Relaxed structures: Cr2SbTe

In Cr2SbTe, every Cr atom was replaced by V or Fe. Each began in the structure of Cr2SbTe, and the atoms and the lattice relaxed within its symmetry.

V2SbTe (P-6m2), spin-polarized, not the ground state, relaxed in PBEsol (VASP):
{"group": "P-6m2", "cell": {"a": 4.117, "c": 5.466}, "sites": [["Sb", "1f", "2/3", "1/3", 0.5], ["Te", "1c", "1/3", "2/3", 0], ["V", "2g", 0, 0, 0.2532]]}

V2SbTe (P-6m2), held on the lattice of Cr2SbTe, spin-polarized, relaxed in PBEsol (VASP):
{"group": "P-6m2", "cell": {"a": 3.991, "c": 5.773}, "sites": [["Sb", "1f", "2/3", "1/3", 0.5], ["Te", "1c", "1/3", "2/3", 0], ["V", "2g", 0, 0, 0.2518]]}
